Relaxed structures from a DFT study of Bi on Zn's site in ZnInGaO4 (R3m)

They can include metastable forms and reference structures, such as a clean host or a free molecule. Learned potentials proposed many of the starting structures, and made any amorphous part.

A periodic cell (BiGa9In9O36Zn8, charge +2, net moment 1 μB), relaxed in DD-RSH-CAM:
63
Lattice="-4.966 -8.6013 0 4.966 -8.6013 0 -1.6553 -4.7785 8.5883" pbc="T T T"
Zn -0.012 -11.462 0.019
Bi 4.964 -8.602 0.002
O 0.002 -15.196 0.573
O -1.659 -12.421 0.58
O 1.655 -12.425 0.581
O -3.235 -9.602 0.574
O -0.005 -9.556 0.58
O 3.227 -9.609 0.575
O -1.665 -6.693 0.575
O 1.661 -6.694 0.557
O -0.003 -3.813 0.576
O 0.002 -17.204 2.376
O -1.646 -14.335 2.495
O 1.64 -14.341 2.538
Ga -1.653 -12.42 2.549
Ga 1.646 -12.419 2.533
O -3.305 -11.454 2.513
O -0.002 -11.467 2.499
O 3.308 -11.453 2.538
Ga -0.002 -9.561 2.549
O -1.665 -8.613 2.513
O 1.66 -8.609 2.496
Ga -1.655 -6.696 2.529
Ga 1.665 -6.695 2.52
O 0.008 -5.739 2.515
Ga 0.006 -3.82 2.529
Ga -0.011 -15.249 2.617
Ga -3.272 -9.579 2.645
Ga 3.268 -9.569 2.618
O -1.628 -18.108 4.494
O -3.276 -15.311 4.46
O -0.03 -15.34 4.493
O -4.961 -12.417 4.466
O -1.659 -12.431 4.487
O 1.651 -12.422 4.469
O 0.004 -9.551 4.487
O -3.344 -9.538 4.522
O -1.658 -6.698 4.465
In 1.616 -14.356 5.435
In 3.309 -11.423 5.435
In 0.044 -5.759 5.417
In -0.007 -11.464 5.537
In -0.008 -17.198 5.636
In -1.665 -14.335 5.561
In -3.309 -11.474 5.553
In -1.649 -8.599 5.553
In 1.65 -8.592 5.561
O -1.654 -4.777 6.475
O -1.67 -16.238 6.621
O -3.34 -13.386 6.583
O 0.016 -13.387 6.574
O -4.987 -10.536 6.595
O -1.663 -10.507 6.599
O 1.67 -10.521 6.574
O -3.3 -7.614 6.595
O -0.008 -7.616 6.583
Zn -3.227 -13.355 8.55
Zn -0.097 -13.353 8.542
Zn 1.583 -10.444 8.542
Zn 0.02 -7.732 8.55
Zn -4.899 -10.455 8.554
Zn -1.657 -10.512 8.585
Zn -3.328 -7.734 8.554

A periodic cell (BiGa9In9O36Zn8, charge +1), relaxed in DD-RSH-CAM:
63
Lattice="-4.966 -8.6013 0 4.966 -8.6013 0 -1.6553 -4.7785 8.5883" pbc="T T T"
Zn -0.012 -11.462 0.027
Zn -0.002 -5.733 0.003
O 0.001 -15.126 0.628
O -1.659 -12.429 0.581
O 1.66 -12.429 0.583
O -3.176 -9.634 0.623
O 0.001 -9.553 0.581
O 3.16 -9.644 0.632
O -1.67 -6.693 0.573
O 1.664 -6.696 0.561
O -0.005 -3.808 0.573
O 0.002 -17.204 2.392
O -1.668 -14.329 2.537
Ga -1.656 -12.423 2.549
Ga 1.643 -12.417 2.524
O -3.3 -11.472 2.53
O -0.012 -11.461 2.48
Ga -0.002 -9.557 2.55
O -1.646 -8.607 2.531
O 1.642 -8.592 2.54
Ga -1.651 -6.702 2.524
Ga 1.66 -6.692 2.53
O 0.008 -5.738 2.51
Ga 0.013 -3.82 2.524
Ga -0.01 -15.244 2.59
O 1.661 -14.336 2.576
O 3.314 -11.474 2.577
Ga -3.265 -9.583 2.607
Ga 3.262 -9.572 2.591
O -4.924 -12.41 4.448
O 1.604 -12.395 4.445
O -1.646 -6.732 4.448
O -1.635 -18.112 4.484
O -3.287 -15.304 4.479
O -0.031 -15.332 4.484
O -1.65 -12.424 4.495
O 0.002 -9.562 4.496
O -3.335 -9.543 4.504
In 1.632 -14.346 5.403
In 3.309 -11.442 5.404
In 0.026 -5.748 5.423
In -3.309 -11.472 5.547
In -1.651 -8.6 5.548
In -0.004 -17.2 5.613
In -1.664 -14.333 5.561
In -0.007 -11.464 5.554
In 1.649 -8.594 5.56
O -1.663 -4.772 6.337
O -1.664 -16.241 6.621
O -3.335 -13.382 6.589
O 0.017 -13.391 6.576
O -4.987 -10.53 6.585
O -1.667 -10.505 6.606
O 1.674 -10.52 6.576
O -3.305 -7.617 6.586
O -0.009 -7.622 6.589
Zn -3.244 -13.374 8.562
Zn -0.074 -13.37 8.55
Zn -4.926 -10.464 8.554
Zn 1.611 -10.456 8.55
Zn -3.335 -7.706 8.554
Zn 0.029 -7.707 8.562
Bi -1.662 -4.78 8.552

A periodic cell (BiGa9In9O36Zn8, charge +3), relaxed in r2SCAN:
63
Lattice="-4.966 -8.6013 0 4.966 -8.6013 0 -1.6553 -4.7785 8.5883" pbc="T T T"
Zn -0.02 -11.458 0.011
Bi -4.955 -8.608 0.038
O 0.001 -15.209 0.496
O -3.234 -9.605 0.506
O 3.24 -9.6 0.497
O 1.657 -6.692 0.547
O -1.656 -12.413 0.576
O 1.637 -12.414 0.564
O -0.01 -9.564 0.576
O -1.654 -6.694 0.56
O 0.003 -3.825 0.56
O 0.004 -17.203 2.328
O -1.633 -14.339 2.455
O 1.634 -14.344 2.485
Ga -1.652 -12.417 2.546
Ga 1.646 -12.417 2.533
O 0.002 -11.469 2.527
O -3.313 -11.442 2.495
O 3.308 -11.442 2.484
Ga -0.004 -9.563 2.547
O -1.678 -8.612 2.494
O 1.67 -8.618 2.455
Ga -1.654 -6.693 2.525
Ga 1.667 -6.696 2.511
O 0.007 -5.738 2.527
Ga 0.004 -3.822 2.525
Ga -0.009 -15.235 2.638
Ga 3.259 -9.575 2.64
Ga -3.263 -9.584 2.678
O -3.262 -15.32 4.444
O -1.612 -18.101 4.504
O -0.027 -15.359 4.503
O -4.982 -12.411 4.47
O -1.67 -12.439 4.479
O 1.683 -12.44 4.476
O -3.361 -9.528 4.54
O 0.005 -9.537 4.479
O -1.674 -6.683 4.47
In 0.044 -5.76 5.411
In 1.617 -14.358 5.481
In -0.007 -11.464 5.524
In 3.311 -11.422 5.482
In -1.669 -14.335 5.574
In -3.313 -11.476 5.571
In -1.65 -8.595 5.571
In 1.648 -8.59 5.575
In -0.007 -17.198 5.695
O -1.68 -16.232 6.646
O -3.353 -13.392 6.596
O 0.016 -13.381 6.591
O -4.987 -10.549 6.632
O -1.657 -10.511 6.61
O 1.664 -10.525 6.592
O -3.289 -7.608 6.633
O -0.011 -7.602 6.596
O -1.649 -4.781 6.573
Zn -3.202 -13.337 8.533
Zn -0.125 -13.335 8.532
Zn 1.553 -10.428 8.532
Zn 0.015 -7.763 8.533
Zn -1.652 -10.517 8.569
Zn -4.869 -10.441 8.566
Zn -3.325 -7.766 8.567
